Relaxed structures: Pt2CoPdNi4Si4

The Co and Pd atoms of Pt2CoPdNi4Si4 were arranged in different patterns on the sites that they share. All patterns used one cell of 24 atoms with 4 of these sites, and the atoms and the lattice relaxed.

Pt2CoPdNi4Si4 (Fmm2), relaxed in r2SCAN:
{"group": "Fmm2", "cell": {"a": 6.985, "b": 7.003, "c": 12.0}, "sites": [["Co", "4a", 0, 0, 0.8206], ["Ni", "8c", 0, 0.2489, 0.499], ["Ni", "8d", 0.2488, 0, 0.4989], ["Pd", "4a", 0, 0, 0.317], ["Pt", "8b", 0.25, 0.25, 0.182], ["Si", "4a", 0, 0, 0.1199], ["Si", "4a", 0, 0, 0.631], ["Si", "8b", 0.25, 0.25, 0.377]]}

Pt2CoPdNi4Si4 (Fmm2), relaxed in PBEsol:
{"group": "Fmm2", "cell": {"a": 6.955, "b": 6.972, "c": 12.0}, "sites": [["Co", "4a", 0, 0, 0.8209], ["Ni", "8c", 0, 0.249, 0.499], ["Ni", "8d", 0.2489, 0, 0.4989], ["Pd", "4a", 0, 0, 0.3171], ["Pt", "8b", 0.25, 0.25, 0.1819], ["Si", "4a", 0, 0, 0.1204], ["Si", "4a", 0, 0, 0.631], ["Si", "8b", 0.25, 0.25, 0.3766]]}

Pt2CoPdNi4Si4 (Pmm2), relaxed in r2SCAN:
{"group": "Pmm2", "cell": {"a": 3.493, "b": 6.975, "c": 6.011}, "sites": [["Co", "1a", 0, 0, 0.65], ["Ni", "1c", 0.5, 0, 0.0193], ["Ni", "1d", 0.5, 0.5, 0.0002], ["Ni", "2g", 0, 0.2462, 0.0076], ["Pd", "1b", 0, 0.5, 0.6453], ["Pt", "2h", 0.5, 0.25, 0.3751], ["Si", "1a", 0, 0, 0.2734], ["Si", "1b", 0, 0.5, 0.2492], ["Si", "2h", 0.5, 0.2339, 0.7639]]}

Pt2CoPdNi4Si4 (Pmm2), relaxed in PBEsol:
{"group": "Pmm2", "cell": {"a": 3.48, "b": 6.943, "c": 6.01}, "sites": [["Co", "1a", 0, 0, 0.6506], ["Ni", "1c", 0.5, 0, 0.0203], ["Ni", "1d", 0.5, 0.5, 0.9995], ["Ni", "2g", 0, 0.2462, 0.0075], ["Pd", "1b", 0, 0.5, 0.6454], ["Pt", "2h", 0.5, 0.2508, 0.3748], ["Si", "1a", 0, 0, 0.274], ["Si", "1b", 0, 0.5, 0.2497], ["Si", "2h", 0.5, 0.2339, 0.7632]]}

Pt2CoPdNi4Si4 (Amm2), relaxed in PBEsol:
{"group": "Amm2", "cell": {"a": 3.47, "b": 6.966, "c": 12.022}, "sites": [["Co", "2a", 0, 0, 0.176], ["Ni", "2b", 0.5, 0, 0.4972], ["Ni", "2b", 0.5, 0, 0.9934], ["Ni", "4d", 0, 0.2497, 0.9959], ["Pd", "2a", 0, 0, 0.676], ["Pt", "4e", 0.5, 0.2464, 0.3126], ["Si", "2a", 0, 0, 0.3667], ["Si", "2a", 0, 0, 0.8715], ["Si", "4e", 0.5, 0.2369, 0.1184]]}
